Relaxed structures: Mo2SeTe3

In Mo2SeTe3, one Se atom in 4 was replaced by P, As or I. All runs used one cell of 24 atoms, in which the atoms and the lattice relaxed.

Mo2SeTe3 (P2/m), relaxed in rVV10:
{"group": "P2/m", "cell": {"a": 6.116, "b": 3.539, "c": 14.0, "beta": 91.13}, "sites": [["Mo", "2m", 0.3397, 0, 0.7572], ["Mo", "2n", 0.1492, 0.5, 0.2431], ["Se", "2n", 0.1837, 0.5, 0.8725], ["Te", "2m", 0.3149, 0, 0.1112], ["Te", "2m", 0.3283, 0, 0.3734], ["Te", "2n", 0.174, 0.5, 0.6224]]}

P substituting for Se in Mo2SeTe3 (P2/m), 1 in 4, spin-polarized, relaxed in r2SCAN+rVV10:
24
Lattice="-6.0247 3.4972 -0.3247 6.0247 3.4972 0.3247 -0.839 3.4972 -13.7604" pbc="T T T"
Te -2.141 6.993 -12.368
Te 3.883 6.996 -12.044
Se 0.89 8.743 -11.964
P 0.867 5.246 -11.782
Mo -4.288 7.02 -10.685
Mo -1.167 5.246 -10.524
Mo -1.187 8.743 -10.53
Mo 1.737 6.969 -10.36
Te -5.345 5.246 -8.881
Te -2.326 3.488 -8.79
Te -2.326 7.004 -8.79
Te 0.682 5.246 -8.524
Te -1.522 5.246 -5.222
Te 1.488 3.498 -4.993
Te 1.488 6.993 -4.993
Te 4.497 5.246 -4.904
Mo -2.592 3.498 -3.43
Mo 0.352 1.749 -3.258
Mo 0.356 5.246 -3.248
Mo 3.433 3.497 -3.105
Se -1.718 1.749 -1.811
Se -1.717 5.246 -1.805
Te -4.717 3.509 -1.719
Te 1.307 3.486 -1.394

P substituting for Se in Mo2SeTe3 (P2/m), 1 in 4, spin-polarized, relaxed in rVV10:
24
Lattice="-6.1193 3.556 -0.3232 6.1193 3.556 0.3232 -0.8465 3.556 -13.8064" pbc="T T T"
Te -2.178 7.109 -12.431
Te 3.941 7.115 -12.108
Se 0.901 8.89 -12.027
P 0.876 5.334 -11.84
Mo -4.365 7.143 -10.725
Mo -1.187 5.334 -10.559
Mo -1.21 8.89 -10.567
Mo 1.754 7.081 -10.402
Te -5.43 5.334 -8.887
Te -2.367 3.547 -8.799
Te -2.367 7.121 -8.799
Te 0.688 5.334 -8.525
Te -1.538 5.334 -5.263
Te 1.519 3.557 -5.033
Te 1.519 7.111 -5.033
Te 4.576 5.334 -4.947
Mo -2.621 3.556 -3.439
Mo 0.368 1.778 -3.267
Mo 0.373 5.334 -3.256
Mo 3.498 3.556 -3.116
Se -1.734 1.778 -1.795
Se -1.732 5.334 -1.789
Te -4.78 3.569 -1.697
Te 1.34 3.543 -1.374

As substituting for Se in Mo2SeTe3 (P2/m), 1 in 4, relaxed in r2SCAN+rVV10:
24
Lattice="-6.0347 3.5014 -0.1112 6.0347 3.5014 0.1112 -0.2945 3.5014 -13.7478" pbc="T T T"
Te -2.06 7.001 -12.282
Te 3.975 7.004 -12.171
As 0.973 5.252 -11.958
Se 0.968 8.754 -11.989
Mo -1.057 5.252 -10.469
Mo -4.141 6.995 -10.525
Mo -1.053 8.754 -10.476
Mo 1.893 7.011 -10.414
Te -2.127 3.494 -8.695
Te -5.153 5.252 -8.676
Te -2.127 7.01 -8.695
Te 0.895 5.252 -8.589
Te -1.191 5.252 -5.174
Te 1.836 3.503 -5.06
Te 4.84 5.252 -5.065
Te 1.836 7.001 -5.06
Mo 0.763 1.751 -3.291
Mo -2.193 3.501 -3.34
Mo 0.763 5.252 -3.282
Mo 3.842 3.502 -3.229
Se -1.249 1.751 -1.757
Se -1.251 5.252 -1.755
Te -4.275 3.51 -1.567
Te 1.76 3.492 -1.456

As substituting for Se in Mo2SeTe3 (P2/m), 1 in 4, relaxed in rVV10:
24
Lattice="-6.131 3.5588 -0.1342 6.131 3.5588 0.1342 -0.3502 3.5588 -13.8227" pbc="T T T"
Te -2.104 7.116 -12.367
Te 4.027 7.119 -12.233
Se 0.971 8.897 -12.059
As 0.977 5.338 -12.032
Mo -4.226 7.11 -10.588
Mo -1.092 5.338 -10.522
Mo 1.905 7.125 -10.454
Mo -1.088 8.897 -10.527
Te -2.185 3.552 -8.721
Te -5.259 5.338 -8.712
Te -2.185 7.124 -8.721
Te 0.884 5.338 -8.603
Te -1.236 5.338 -5.236
Te 1.838 3.561 -5.109
Te 4.891 5.338 -5.104
Te 1.838 7.115 -5.109
Mo -2.261 3.559 -3.374
Mo 0.742 1.779 -3.313
Mo 0.742 5.338 -3.304
Mo 3.87 3.559 -3.24
Se -1.308 1.779 -1.761
Se -1.31 5.338 -1.759
Te -4.383 3.568 -1.579
Te 1.748 3.549 -1.445

I substituting for Se in Mo2SeTe3 (P2/m), 1 in 4, relaxed in r2SCAN+rVV10:
24
Lattice="-6.0639 3.4969 -0.0062 6.0639 3.4969 0.0062 -0.0217 3.4969 -14.0343" pbc="T T T"
I 1.01 5.245 -12.389
Te -2.028 7.007 -12.362
Te 4.036 6.981 -12.355
Se 0.983 8.742 -12.287
Mo -1.026 5.245 -10.576
Mo -4.125 6.844 -10.592
Mo 1.939 7.144 -10.586
Mo -0.873 8.742 -10.571
Te -2.05 3.486 -8.804
Te 1.03 5.245 -8.809
Te -2.05 7.005 -8.804
Te -5.053 5.245 -8.636
Te -1.029 5.245 -5.288
Te 5.034 5.245 -5.272
Te 2.02 3.5 -5.211
Te 2.02 6.991 -5.211
Mo 0.956 1.748 -3.432
Mo -1.989 3.5 -3.428
Mo 4.075 3.494 -3.422
Mo 0.949 5.245 -3.429
Se -1.023 1.748 -1.837
Se -1.025 5.245 -1.835
Te -4.054 3.492 -1.641
Te 2.01 3.502 -1.635

I substituting for Se in Mo2SeTe3 (P2/m), 1 in 4, relaxed in rVV10:
24
Lattice="-6.1594 3.5512 -0.0043 6.1594 3.5512 0.0043 -0.0176 3.5512 -14.0901" pbc="T T T"
I 1.024 5.327 -12.462
Te -2.059 7.116 -12.431
Te 4.101 7.089 -12.427
Se 0.999 8.878 -12.372
Mo -1.041 5.327 -10.614
Mo -4.193 6.941 -10.632
Mo 1.967 7.263 -10.627
Mo -0.874 8.878 -10.611
Te -2.08 3.539 -8.814
Te 1.049 5.327 -8.82
Te -2.08 7.115 -8.814
Te -5.129 5.327 -8.632
Te 2.055 3.555 -5.257
Te -1.044 5.327 -5.336
Te 5.115 5.327 -5.32
Te 2.055 7.099 -5.257
Mo 0.974 1.776 -3.448
Mo 4.144 3.547 -3.437
Mo -2.016 3.555 -3.441
Mo 0.964 5.327 -3.444
Se -1.035 1.776 -1.822
Se -1.037 5.327 -1.817
Te -4.115 3.545 -1.625
Te 2.045 3.557 -1.621
